Relaxed structures: ScGaZnO4

In ScGaZnO4, one Sc atom in 4 was replaced by Cd or Pb. All runs used one cell of 28 atoms, in which the atoms and the lattice relaxed.

Cd substituting for Sc in ScGaZnO4 (R3m), 1 in 4, spin-polarized, relaxed in PBEsol (VASP):
{"group": "R3m", "cell": {"a": 6.582, "c": 25.636}, "sites": [["Cd", "3a", 0, 0, 0.9977], ["Ga", "3a", 0, 0, 0.2139], ["Ga", "9b", 0.1669, 0.3338, 0.5475], ["O", "3a", 0, 0, 0.1354], ["O", "3a", 0, 0, 0.2895], ["O", "3a", 0, 0, 0.7029], ["O", "3a", 0, 0, 0.8816], ["O", "9b", 0.001, 0.5005, 0.8783], ["O", "9b", 0.0183, 0.5092, 0.2895], ["O", "9b", 0.1679, 0.3358, 0.47], ["O", "9b", 0.1784, 0.3569, 0.038], ["Sc", "9b", 0.167, 0.3339, 0.3298], ["Zn", "3a", 0, 0, 0.7789], ["Zn", "9b", 0.1673, 0.3347, 0.1136]]}

Pb substituting for Sc in ScGaZnO4 (R3m), 1 in 4, spin-polarized, relaxed in PBEsol (VASP):
{"group": "R3m", "cell": {"a": 6.637, "c": 25.609}, "sites": [["Ga", "3a", 0, 0, 0.2128], ["Ga", "9b", 0.1667, 0.3334, 0.5466], ["O", "3a", 0, 0, 0.1343], ["O", "3a", 0, 0, 0.289], ["O", "3a", 0, 0, 0.7024], ["O", "3a", 0, 0, 0.8834], ["O", "9b", 0.0014, 0.5007, 0.8785], ["O", "9b", 0.0209, 0.5105, 0.2893], ["O", "9b", 0.1689, 0.3378, 0.4701], ["O", "9b", 0.1819, 0.3639, 0.038], ["Pb", "3a", 0, 0, 0.9995], ["Sc", "9b", 0.0007, 0.5004, 0.996], ["Zn", "3a", 0, 0, 0.7786], ["Zn", "9b", 0.1685, 0.3369, 0.1148]]}
